Computed properties of TaCr2Mn (F-43m)

TaCr2Mn was derived from TiCr2Mn (F-43m) by replacing Ti by Ta.

How was it computed?
The geometry is from r2SCAN (our DFT code, 500 eV cutoff) under symmetry constraints. Single-point runs followed with PBEsol+SOC (VASP). Values from the hybrid HSE06 (our DFT code) and PBEsol (our DFT code) follow a separate relaxation.

Computing times, on virtual CPUs of a shared AMD EPYC server
Method | k-points | One run
r2SCAN (our DFT code) | 11×11×11 | 32 s on 1 CPU
r2SCAN (VASP) | 11×11×11 | not given
PBEsol (our DFT code) | 11×11×11 | 37 s on 1 CPU
PBEsol+SOC (VASP) | 11×11×11 | not given
LAK (VASP) | 11×11×11 | not given
HSE06 (our DFT code) | 9×9×9 | 61 s on 4 CPUs
HISS (our DFT code) | 9×9×9 | 81 s on 4 CPUs
RPA@r2SCAN (VASP) | n/a | not given
One run is the wall time to compute the 4-atom cell from scratch, at fixed geometry with those k-points, plus any analysis of its bands, orbitals and charges, which differs between methods. The RPA's time for a cell covers about twenty starts of its program, on the primitive cell and several k-meshes, which count as one run.

The properties listed below are for a state with no moment on Cr or Mn. The formation energy's elemental references include antiferromagnetic fcc Mn. HSE06 tends to make a metal's bands too wide and its moments too large, so a GGA is often nearer to measurement. The density of states is a broadened average over interpolated bands, and can be 20% or more from the value at the Fermi level itself. A review of the runs doubts the formation energy from r2SCAN (our DFT code) and LAK (VASP), as a missing or small moment may come from starting with too little spin, or none.

What does the calculation predict?
Property | r2SCAN | HSE06 | PBEsol | PBEsol+SOC
Formation energy (eV/atom) | 0.226 | n/a | 0.000 | n/a
Volume per atom (Å³) | 12.74 | 12.64 | 12.53 | n/a
Bulk modulus (GPa) | n/a | 259 | 260 | n/a
Density of states at E_F (states/eV per atom) | 0.50 | 0.30 | 0.67 | 0.71
Shear modulus (GPa) | n/a | 118 | 111 | n/a
Debye temperature from elasticity (K) | n/a | 464 | 450 | n/a

It has no band gap in r2SCAN, and the states at the Fermi level are mainly Cr d and Mn d. It has none in HSE06 or HISS either. LAK in the program VASP disagrees on the formation energy, giving 0.506 eV/atom.

What is known of its stability?
At 0 K, r2SCAN finds no imaginary vibration at the zone centre. In r2SCAN it is unstable against its elements. The RPA's numerical error is about 5 meV per atom in a crystal with a clear gap and 15 in one without, or at times three times that, so it doesn't resolve smaller differences. Its formation energies count from magnetic elements whose own energies can be 0.1 to 0.2 eV per atom off. In RPA@r2SCAN (VASP), at the r2SCAN geometry, this crystal's formation energy from the elements is −0.010 eV/atom.

Where are the atoms?
The crystal is cubic (F-43m). Its primitive cell in POSCAR format:
TaCr2Mn
1.0
0 2.9429 2.9429
2.9429 0 2.9429
2.9429 2.9429 0
Ta Cr Mn
1 2 1
Direct
0 0 0
0.5 0.5 0.5
0.75 0.75 0.75
0.25 0.25 0.25